Relaxed structures: K4Na2AsBi

In K4Na2AsBi, every Bi atom was replaced by P or Sb. Each began in the structure of K4Na2AsBi, and the atoms and the lattice relaxed within its symmetry.

K4Na2AsBi (P-6m2), relaxed in HSE06 (our DFT code):
{"group": "P-6m2", "cell": {"a": 5.544, "c": 10.889}, "sites": [["As", "1b", 0, 0, 0.5], ["Bi", "1e", "2/3", "1/3", 0], ["K", "2g", 0, 0, 0.1733], ["K", "2i", "2/3", "1/3", 0.3434], ["Na", "1c", "1/3", "2/3", 0], ["Na", "1d", "1/3", "2/3", 0.5]]}

K4Na2AsBi (P-6m2), relaxed in GAM (VASP):
{"group": "P-6m2", "cell": {"a": 5.72, "c": 11.112}, "sites": [["As", "1b", 0, 0, 0.5], ["Bi", "1e", "2/3", "1/3", 0], ["K", "2g", 0, 0, 0.1757], ["K", "2i", "2/3", "1/3", 0.3427], ["Na", "1c", "1/3", "2/3", 0], ["Na", "1d", "1/3", "2/3", 0.5]]}

K4Na2AsBi (P-6m2), relaxed in WC (GPAW):
{"group": "P-6m2", "cell": {"a": 5.515, "c": 10.762}, "sites": [["As", "1b", 0, 0, 0.5], ["Bi", "1e", "2/3", "1/3", 0], ["K", "2g", 0, 0, 0.1742], ["K", "2i", "2/3", "1/3", 0.3426], ["Na", "1c", "1/3", "2/3", 0], ["Na", "1d", "1/3", "2/3", 0.5]]}

K4Na2AsBi (P-6m2), relaxed in r2SCAN+rVV10 (our DFT code):
{"group": "P-6m2", "cell": {"a": 5.498, "c": 10.744}, "sites": [["As", "1b", 0, 0, 0.5], ["Bi", "1e", "2/3", "1/3", 0], ["K", "2g", 0, 0, 0.1743], ["K", "2i", "2/3", "1/3", 0.3433], ["Na", "1c", "1/3", "2/3", 0], ["Na", "1d", "1/3", "2/3", 0.5]]}

K4Na2AsBi (P-6m2), relaxed in r2SCAN0 (our DFT code):
{"group": "P-6m2", "cell": {"a": 5.512, "c": 10.809}, "sites": [["As", "1b", 0, 0, 0.5], ["Bi", "1e", "2/3", "1/3", 0], ["K", "2g", 0, 0, 0.1734], ["K", "2i", "2/3", "1/3", 0.3438], ["Na", "1c", "1/3", "2/3", 0], ["Na", "1d", "1/3", "2/3", 0.5]]}

K4Na2AsBi (P-6m2), relaxed in LDA (CP2K):
{"group": "P-6m2", "cell": {"a": 5.389, "c": 10.486}, "sites": [["As", "1b", 0, 0, 0.5], ["Bi", "1e", "2/3", "1/3", 0], ["K", "2g", 0, 0, 0.1747], ["K", "2i", "2/3", "1/3", 0.3435], ["Na", "1c", "1/3", "2/3", 0], ["Na", "1d", "1/3", "2/3", 0.5]]}

K4Na2AsP (P-6m2), relaxed in PBEsol (our DFT code):
{"group": "P-6m2", "cell": {"a": 5.245, "c": 10.325}, "sites": [["As", "1b", 0, 0, 0.5], ["K", "2g", 0, 0, 0.1621], ["K", "2i", "2/3", "1/3", 0.3325], ["Na", "1c", "1/3", "2/3", 0], ["Na", "1d", "1/3", "2/3", 0.5], ["P", "1e", "2/3", "1/3", 0]]}

K4Na2AsP (P-6m2), relaxed in WC (GPAW):
{"group": "P-6m2", "cell": {"a": 5.256, "c": 10.333}, "sites": [["As", "1b", 0, 0, 0.5], ["K", "2g", 0, 0, 0.1622], ["K", "2i", "2/3", "1/3", 0.3324], ["Na", "1c", "1/3", "2/3", 0], ["Na", "1d", "1/3", "2/3", 0.5], ["P", "1e", "2/3", "1/3", 0]]}

K4Na2AsP (P-6m2), relaxed in r2SCAN+rVV10 (our DFT code):
{"group": "P-6m2", "cell": {"a": 5.24, "c": 10.327}, "sites": [["As", "1b", 0, 0, 0.5], ["K", "2g", 0, 0, 0.1621], ["K", "2i", "2/3", "1/3", 0.3326], ["Na", "1c", "1/3", "2/3", 0], ["Na", "1d", "1/3", "2/3", 0.5], ["P", "1e", "2/3", "1/3", 0]]}

K4Na2AsP (P-6m2), relaxed in r2SCAN0 (our DFT code):
{"group": "P-6m2", "cell": {"a": 5.252, "c": 10.39}, "sites": [["As", "1b", 0, 0, 0.5], ["K", "2g", 0, 0, 0.1614], ["K", "2i", "2/3", "1/3", 0.3333], ["Na", "1c", "1/3", "2/3", 0], ["Na", "1d", "1/3", "2/3", 0.5], ["P", "1e", "2/3", "1/3", 0]]}

K4Na2AsP (P-6m2), relaxed in LDA (CP2K):
{"group": "P-6m2", "cell": {"a": 5.149, "c": 10.049}, "sites": [["As", "1b", 0, 0, 0.5], ["K", "2g", 0, 0, 0.1624], ["K", "2i", "2/3", "1/3", 0.3332], ["Na", "1c", "1/3", "2/3", 0], ["Na", "1d", "1/3", "2/3", 0.5], ["P", "1e", "2/3", "1/3", 0]]}

K4Na2AsSb (P-6m2), relaxed in PBEsol (our DFT code):
{"group": "P-6m2", "cell": {"a": 5.451, "c": 10.656}, "sites": [["As", "1b", 0, 0, 0.5], ["K", "2g", 0, 0, 0.1711], ["K", "2i", "2/3", "1/3", 0.3409], ["Na", "1c", "1/3", "2/3", 0], ["Na", "1d", "1/3", "2/3", 0.5], ["Sb", "1e", "2/3", "1/3", 0]]}

K4Na2AsSb (P-6m2), relaxed in r2SCAN (our DFT code):
{"group": "P-6m2", "cell": {"a": 5.48, "c": 10.749}, "sites": [["As", "1b", 0, 0, 0.5], ["K", "2g", 0, 0, 0.1711], ["K", "2i", "2/3", "1/3", 0.3417], ["Na", "1c", "1/3", "2/3", 0], ["Na", "1d", "1/3", "2/3", 0.5], ["Sb", "1e", "2/3", "1/3", 0]]}

K4Na2AsSb (P-6m2), relaxed in GAM (VASP):
{"group": "P-6m2", "cell": {"a": 5.641, "c": 11.001}, "sites": [["As", "1b", 0, 0, 0.5], ["K", "2g", 0, 0, 0.1717], ["K", "2i", "2/3", "1/3", 0.3406], ["Na", "1c", "1/3", "2/3", 0], ["Na", "1d", "1/3", "2/3", 0.5], ["Sb", "1e", "2/3", "1/3", 0]]}

K4Na2AsSb (P-6m2), relaxed in WC (GPAW):
{"group": "P-6m2", "cell": {"a": 5.459, "c": 10.66}, "sites": [["As", "1b", 0, 0, 0.5], ["K", "2g", 0, 0, 0.1711], ["K", "2i", "2/3", "1/3", 0.3406], ["Na", "1c", "1/3", "2/3", 0], ["Na", "1d", "1/3", "2/3", 0.5], ["Sb", "1e", "2/3", "1/3", 0]]}

K4Na2AsSb (P-6m2), relaxed in r2SCAN+rVV10 (our DFT code):
{"group": "P-6m2", "cell": {"a": 5.449, "c": 10.66}, "sites": [["As", "1b", 0, 0, 0.5], ["K", "2g", 0, 0, 0.1716], ["K", "2i", "2/3", "1/3", 0.3415], ["Na", "1c", "1/3", "2/3", 0], ["Na", "1d", "1/3", "2/3", 0.5], ["Sb", "1e", "2/3", "1/3", 0]]}

K4Na2AsSb (P-6m2), relaxed in r2SCAN0 (our DFT code):
{"group": "P-6m2", "cell": {"a": 5.463, "c": 10.724}, "sites": [["As", "1b", 0, 0, 0.5], ["K", "2g", 0, 0, 0.1709], ["K", "2i", "2/3", "1/3", 0.342], ["Na", "1c", "1/3", "2/3", 0], ["Na", "1d", "1/3", "2/3", 0.5], ["Sb", "1e", "2/3", "1/3", 0]]}

K4Na2AsSb (P-6m2), relaxed in LDA (CP2K):
{"group": "P-6m2", "cell": {"a": 5.348, "c": 10.4}, "sites": [["As", "1b", 0, 0, 0.5], ["K", "2g", 0, 0, 0.1722], ["K", "2i", "2/3", "1/3", 0.3417], ["Na", "1c", "1/3", "2/3", 0], ["Na", "1d", "1/3", "2/3", 0.5], ["Sb", "1e", "2/3", "1/3", 0]]}
